Trigonal KAlTe2 from first principles

KAlTe2 was derived from AgAlTe2 (P3m1; itself made from CdSe by substitution) by replacing Ag by K.

VASP relaxed the cell in PBEsol, with PBE PAW potentials (Al, K_sv, Te), a 500 eV cutoff, Gaussian smearing of 0.1 eV. A copy was also relaxed with the machine-learned potential SevenNet-0.

Computing times, on virtual CPUs of a shared server
Method | k-points | One run
PBEsol (VASP) | 9×9×5 | 1.7 min on 1 CPU
SevenNet-0 | n/a | under 1 s on 1 CPU
One run is the wall time to compute the 4-atom cell from scratch, at fixed geometry with those k-points, plus any analysis of its bands, orbitals and charges, which differs between methods.

The cell's proportions changed by 26% as it relaxed. A machine-learned potential finds that this structure, once disturbed, distorts and gains at least 30 meV per atom.

{"space_group": "P3m1 (No. 156)", "abc_angstrom": [4.404, 4.404, 9.108], "angles": [90, 90, 120], "sites": [["Al", "1a", 0, 0, 0.4689], ["K", "1b", 0.3333, 0.6667, 0.9835], ["Te", "1a", 0, 0, 0.2007], ["Te", "1b", 0.3333, 0.6667, 0.5952]]}

K has 4 Te at 3.22 to 3.54 Å; Al has 4 Te at 2.44 to 2.79 Å.

Formation energy (eV/atom): PBEsol gives −0.437, SevenNet-0 gives −0.617
Volume per atom (Å³): PBEsol gives 38.25, SevenNet-0 gives 39.68
Bulk modulus (GPa): SevenNet-0 gives 18

It has no band gap in PBEsol. Local-orbital BLYP in the program SIESTA disagrees on the volume per atom, giving 43.10 Å³.

At 0 K, SevenNet-0 finds no imaginary vibration in a supercell of 64 atoms.